Computed properties of Ag3SbO3 (R3c)

Ag3SbO3 was built from Ag3AsO3 (R3c; itself made from Ag3AsS3 by substitution) by replacing As by Sb.

Structure relaxed by PBEsol in the program VASP. Also run on that structure: the hybrid HSE06@PBE (GPAW) and mBJ (VASP). Relaxed separately: the machine-learned potential MACE-MPA-0.

Computing times, on virtual CPUs of a shared server
Method | k-points | One run
PBEsol (VASP) | 5×5×5 | not given
mBJ (VASP) | 5×5×5 | not given
HSE06@PBE (GPAW) | 3×3×3 | 6 min on 6 CPUs
MACE-MPA-0 | n/a | 1 s on 1 CPU
One run is the wall time to compute the 14-atom cell from scratch, at fixed geometry with those k-points, plus any analysis of its bands, orbitals and charges, which differs between methods.

The HSE06@PBE k-mesh misses a band edge, which was reached by a step of 0.30 eV along the PBEsol bands. In PBEsol, the conduction edge lies off the points of symmetry and was only roughly located, which at times puts the electron mass 10% or more off. In PBEsol, the valence edge lies off the points of symmetry and was only roughly located, which at times puts the hole mass 10% or more off.

data_Ag3SbO3
_symmetry_space_group_name_H-M 'R3c'
_symmetry_Int_Tables_number 161
_cell_length_a 8.038
_cell_length_b 8.038
_cell_length_c 10.823
_cell_angle_alpha 90
_cell_angle_beta 90
_cell_angle_gamma 120
loop_
_atom_site_label
_atom_site_fract_x
_atom_site_fract_y
_atom_site_fract_z
O1 0.0893 0.5409 0.1386
Sb1 0 0 0.3803
Ag1 0.2074 0.2072 0.1619

Ag has 3 O at 2.22 to 2.48 Å; Sb has 3 O at 1.97 Å.

At 0 K, MACE-MPA-0 finds no imaginary vibration at the zone centre.

Property | Method and value
Band gap (eV) | PBEsol gives 1.83, HSE06@PBE gives 2.88, mBJ gives 2.63
Formation energy (eV/atom) | PBEsol gives −0.564, MACE-MPA-0 gives −0.634
Volume per atom (Å³) | PBEsol gives 14.42, MACE-MPA-0 gives 15.42
Bulk modulus (GPa) | MACE-MPA-0 gives 55
Harmonic-mean electron mass (m_e) | PBEsol gives 1.230, mBJ gives 1.542
Harmonic-mean hole mass (m_e) | PBEsol gives 1.15, mBJ gives 1.54

In PBEsol the gap is indirect; the valence edge is mainly O p and Ag d; the conduction edge is mainly O p, Ag d and Ag s.